Relaxed structures: Ti5Al2C3

In Ti5Al2C3, one Al atom in 8 was replaced by Ga or Sn. All runs used one cell of 40 atoms, in which the atoms and the lattice relaxed.

Ga substituting for Al in Ti5Al2C3 (R-3m), 1 in 8, relaxed in r2SCAN:
{"group": "R3m", "cell": {"a": 6.13, "c": 48.393}, "sites": [["Al", "3a", 0, 0, 0.0962], ["Al", "9b", 0.0001, 0.5001, 0.0962], ["Al", "9b", 0.0023, 0.5012, 0.9039], ["C", "3a", 0, 0, 0.3599], ["C", "3a", 0, 0, 0.5003], ["C", "3a", 0, 0, 0.6397], ["C", "9b", 0, 0.5, 0.3599], ["C", "9b", 0.0003, 0.5001, 0.5002], ["C", "9b", 0.0003, 0.5002, 0.6398], ["Ga", "3a", 0, 0, 0.9039], ["Ti", "3a", 0, 0, 0.1904], ["Ti", "3a", 0, 0, 0.2844], ["Ti", "3a", 0, 0, 0.7155], ["Ti", "3a", 0, 0, 0.8099], ["Ti", "3a", 0, 0, 0.9998], ["Ti", "9b", 0.1667, 0.3333, 0.0488], ["Ti", "9b", 0.1667, 0.3335, 0.6175], ["Ti", "9b", 0.1669, 0.3337, 0.3332], ["Ti", "9b", 0.1669, 0.3337, 0.1432], ["Ti", "9b", 0.1669, 0.3338, 0.5239]]}

Ga substituting for Al in Ti5Al2C3 (R-3m), 1 in 8, relaxed in PBEsol:
{"group": "R3m", "cell": {"a": 6.092, "c": 48.091}, "sites": [["Al", "3a", 0, 0, 0.0962], ["Al", "9b", 0.0001, 0.5001, 0.0962], ["Al", "9b", 0.0026, 0.5013, 0.9039], ["C", "3a", 0, 0, 0.3598], ["C", "3a", 0, 0, 0.5003], ["C", "3a", 0, 0, 0.6399], ["C", "9b", 0.0003, 0.5001, 0.5002], ["C", "9b", 0.0003, 0.5002, 0.6399], ["C", "9b", 0.1667, 0.3333, 0.6931], ["Ga", "3a", 0, 0, 0.9039], ["Ti", "3a", 0, 0, 0.1903], ["Ti", "3a", 0, 0, 0.2845], ["Ti", "3a", 0, 0, 0.7153], ["Ti", "3a", 0, 0, 0.8099], ["Ti", "3a", 0, 0, 0.9998], ["Ti", "9b", 0.1667, 0.3334, 0.0487], ["Ti", "9b", 0.1668, 0.3336, 0.6176], ["Ti", "9b", 0.1669, 0.3337, 0.1433], ["Ti", "9b", 0.1669, 0.3337, 0.3332], ["Ti", "9b", 0.167, 0.3339, 0.5239]]}

Ga substituting for Al in Ti5Al2C3 (R-3m), 1 in 8, relaxed in HSE06:
{"group": "R3m", "cell": {"a": 6.104, "c": 48.217}, "sites": [["Al", "3a", 0, 0, 0.0962], ["Al", "9b", 0.0001, 0.5001, 0.0962], ["Al", "9b", 0.0024, 0.5012, 0.9039], ["C", "3a", 0, 0, 0.3599], ["C", "3a", 0, 0, 0.5002], ["C", "3a", 0, 0, 0.6398], ["C", "9b", 0, 0.5, 0.3599], ["C", "9b", 0.0002, 0.5001, 0.5002], ["C", "9b", 0.0003, 0.5001, 0.6398], ["Ga", "3a", 0, 0, 0.9039], ["Ti", "3a", 0, 0, 0.1902], ["Ti", "3a", 0, 0, 0.2846], ["Ti", "3a", 0, 0, 0.7153], ["Ti", "3a", 0, 0, 0.81], ["Ti", "3a", 0, 0, 0.9998], ["Ti", "9b", 0.0001, 0.5, 0.2844], ["Ti", "9b", 0.1667, 0.3334, 0.0486], ["Ti", "9b", 0.1668, 0.3336, 0.5238], ["Ti", "9b", 0.1668, 0.3336, 0.1433], ["Ti", "9b", 0.1668, 0.3337, 0.3332]]}

Sn substituting for Al in Ti5Al2C3 (R-3m), 1 in 8, relaxed in r2SCAN:
{"group": "R3m", "cell": {"a": 6.145, "c": 48.545}, "sites": [["Al", "3a", 0, 0, 0.904], ["Al", "9b", 0.0004, 0.5002, 0.0961], ["Al", "9b", 0.0005, 0.5003, 0.9039], ["C", "3a", 0, 0, 0.3596], ["C", "3a", 0, 0, 0.5005], ["C", "3a", 0, 0, 0.6399], ["C", "9b", 0, 0.5, 0.5001], ["C", "9b", 0.0001, 0.5, 0.6399], ["C", "9b", 0.1667, 0.3334, 0.6932], ["Sn", "3a", 0, 0, 0.0961], ["Ti", "3a", 0, 0, 0.1903], ["Ti", "3a", 0, 0, 0.2845], ["Ti", "3a", 0, 0, 0.7153], ["Ti", "3a", 0, 0, 0.8099], ["Ti", "3a", 0, 0, 0.9999], ["Ti", "9b", 0.1667, 0.3335, 0.6178], ["Ti", "9b", 0.1668, 0.3335, 0.3331], ["Ti", "9b", 0.167, 0.334, 0.5238], ["Ti", "9b", 0.168, 0.3359, 0.0485], ["Ti", "9b", 0.1682, 0.3365, 0.1435]]}

Sn substituting for Al in Ti5Al2C3 (R-3m), 1 in 8, relaxed in PBEsol:
{"group": "R3m", "cell": {"a": 6.107, "c": 48.225}, "sites": [["Al", "3a", 0, 0, 0.096], ["Al", "9b", 0.0002, 0.5001, 0.904], ["Al", "9b", 0.1669, 0.3337, 0.4294], ["C", "3a", 0, 0, 0.36], ["C", "3a", 0, 0, 0.4995], ["C", "3a", 0, 0, 0.6405], ["C", "9b", 0.0001, 0.5, 0.6402], ["C", "9b", 0.1667, 0.3334, 0.6933], ["C", "9b", 0.1667, 0.3334, 0.8332], ["Sn", "3a", 0, 0, 0.904], ["Ti", "3a", 0, 0, 0.0001], ["Ti", "3a", 0, 0, 0.19], ["Ti", "3a", 0, 0, 0.2848], ["Ti", "3a", 0, 0, 0.7154], ["Ti", "3a", 0, 0, 0.8097], ["Ti", "9b", 0.0001, 0.5001, 0.7154], ["Ti", "9b", 0.0001, 0.5001, 0.0002], ["Ti", "9b", 0.0006, 0.5003, 0.8096], ["Ti", "9b", 0.0023, 0.5012, 0.2849], ["Ti", "9b", 0.0028, 0.5014, 0.1899]]}

Sn substituting for Al in Ti5Al2C3 (R-3m), 1 in 8, relaxed in HSE06:
{"group": "R3m", "cell": {"a": 6.119, "c": 48.34}, "sites": [["Al", "3a", 0, 0, 0.096], ["Al", "9b", 0.0003, 0.5001, 0.9039], ["Al", "9b", 0.167, 0.3339, 0.4294], ["C", "3a", 0, 0, 0.3601], ["C", "3a", 0, 0, 0.4995], ["C", "3a", 0, 0, 0.6405], ["C", "9b", 0.0001, 0.5, 0.6401], ["C", "9b", 0.1667, 0.3334, 0.6934], ["C", "9b", 0.1667, 0.3334, 0.8332], ["Sn", "3a", 0, 0, 0.904], ["Ti", "3a", 0, 0, 0], ["Ti", "3a", 0, 0, 0.19], ["Ti", "3a", 0, 0, 0.2848], ["Ti", "3a", 0, 0, 0.7154], ["Ti", "3a", 0, 0, 0.8098], ["Ti", "9b", 0.0001, 0.5001, 0.0002], ["Ti", "9b", 0.0002, 0.5001, 0.7153], ["Ti", "9b", 0.0006, 0.5003, 0.8096], ["Ti", "9b", 0.0026, 0.5013, 0.285], ["Ti", "9b", 0.0031, 0.5016, 0.1898]]}
